Relaxed structures: PtTe

The outermost plane of Te on both faces of a (10-10) film of PtTe was replaced by S or Se. The film has 8 atoms in its cell. They relaxed, at the in-plane lattice that an earlier step gave it.

A (10-10) film of PtTe, about 7 Å thick, relaxed in PBEsol:
8
Lattice="4.2215 0 0 0 5.5468 0 0 0 19.0967" pbc="T T F"
Te 0 1.387 6.646
Pt 2.111 0.002 7.775
Pt 2.111 2.771 7.775
Te 0 4.16 8.816
Te 2.111 1.387 10.281
Pt 0 2.776 11.322
Pt 0 5.544 11.322
Te 2.111 4.16 12.451

A (10-10) film of PtTe, about 7 Å thick, with S for the outermost Te, relaxed in PBEsol:
8
Lattice="4.2215 0 0 0 5.5468 0 0 0 18.805" pbc="T T F"
S 0 1.387 6.964
Pt 2.111 0.036 7.73
Pt 2.111 2.738 7.73
Te 0 4.16 8.621
Te 2.111 1.387 10.184
Pt 0 2.809 11.075
Pt 0 5.511 11.075
S 2.111 4.16 11.841

A (10-10) film of PtTe, about 7 Å thick, with Se for the outermost Te, relaxed in PBEsol:
8
Lattice="4.2215 0 0 0 5.5468 0 0 0 18.805" pbc="T T F"
Se 0 1.387 6.731
Pt 2.111 0.02 7.69
Pt 2.111 2.754 7.69
Te 0 4.16 8.644
Te 2.111 1.387 10.162
Pt 0 2.793 11.115
Pt 0 5.527 11.115
Se 2.111 4.16 12.074
